Relaxed structures: Y8Ag2Ga

Films of Y8Ag2Ga were cut with (100) or (110) faces. Each has the bulk's composition, and bare surfaces. Indices refer to the conventional cell of the ordered crystal (C2/m). The in-plane lattice was held at the bulk's, and all atoms relaxed.

Y8Ag2Ga (C2/m), relaxed in PBEsol (GPAW):
{"group": "C2/m", "cell": {"a": 17.57, "b": 5.115, "c": 6.834, "beta": 107.54}, "sites": [["Ag", "4i", 0.1817, 0.5, 0.7172], ["Ga", "2a", 0, 0, 0], ["Y", "4i", 0.0281, 0.5, 0.7831], ["Y", "4i", 0.093, 0, 0.4571], ["Y", "4i", 0.168, 0, 0.9788], ["Y", "4i", 0.1972, 0.5, 0.3142]]}

The (100) surface of Y8Ag2Ga (C2/m), 8.4 Å film, relaxed in r2SCAN (VASP):
11
Lattice="5.2042 0 0 0 6.9314 0 0 0 19.621" pbc="T T F"
Y 0 3.786 6.598
Ag 0 6.739 6.809
Y 2.602 1.557 6.99
Y 2.602 5.295 8.202
Y 0 1.056 9.288
Ga 2.602 2.684 9.81
Y 0 4.311 10.333
Y 2.602 0.073 11.419
Y 2.602 3.811 12.631
Ag 0 5.56 12.812
Y 0 1.582 13.023

The (100) surface of Y8Ag2Ga (C2/m), 8.4 Å film, relaxed in PBEsol (GPAW):
11
Lattice="5.1149 0 0 0 6.834 0 0 0 19.621" pbc="T T F"
Ag 0 6.765 6.715
Y 0 3.79 6.762
Y 2.557 1.618 7.003
Y 2.557 5.3 8.264
Y 0 0.989 9.276
Ga 2.557 2.646 9.81
Y 0 4.303 10.345
Y 2.557 6.826 11.356
Y 2.557 3.674 12.618
Y 0 1.502 12.859
Ag 0 5.361 12.906

The (110) surface of Y8Ag2Ga (C2/m), 9.8 Å film, relaxed in r2SCAN (VASP):
22
Lattice="6.9314 -0.029 0 -2.7209 8.9348 0 0 0 22.5137" pbc="T T F"
Y 1.487 0.176 6.707
Y 3.154 6.279 7.33
Ag 0.162 6.649 7.572
Y -1.074 3.967 7.767
Y 2.517 3.041 8.354
Ga 0.011 1.475 8.837
Y 4.332 0.04 9.096
Y -1.689 7.664 9.655
Y 1.082 5.503 10.246
Ag 3.932 5.18 10.308
Y 5.235 2.737 11.064
Y 1.678 1.792 11.45
Ag 0.26 8.285 12.206
Y 3.11 7.961 12.268
Y -1.051 5.829 12.859
Y 2.58 4.49 13.418
Ga -0.03 3.084 13.677
Y 4.395 1.489 14.16
Y 1.055 0.592 14.746
Ag 4.03 6.815 14.941
Y 1.037 7.186 15.183
Y 5.426 4.354 15.807

The (110) surface of Y8Ag2Ga (C2/m), 9.8 Å film, relaxed in PBEsol (GPAW):
22
Lattice="6.834 -0.0004 0 -2.6466 8.7584 0 0 0 22.5137" pbc="T T F"
Y 1.502 0.163 6.76
Y 3.161 6.235 7.41
Ag 0.228 6.509 7.619
Y -1.053 3.904 7.851
Y 2.481 3.007 8.382
Ga 0.005 1.412 8.875
Y 4.228 0.056 9.144
Y -1.611 7.507 9.698
Ag 3.892 5.094 10.313
Y 1.077 5.377 10.295
Y 5.156 2.677 11.078
Y 1.678 1.796 11.436
Y 3.11 7.855 12.218
Ag 0.295 8.138 12.201
Y -1.036 5.725 12.816
Y 2.606 4.418 13.37
Ga -0.005 3.062 13.639
Y 4.353 1.467 14.131
Y 1.052 0.571 14.662
Ag 3.959 6.723 14.895
Y 1.026 6.998 15.104
Y 5.331 4.311 15.754
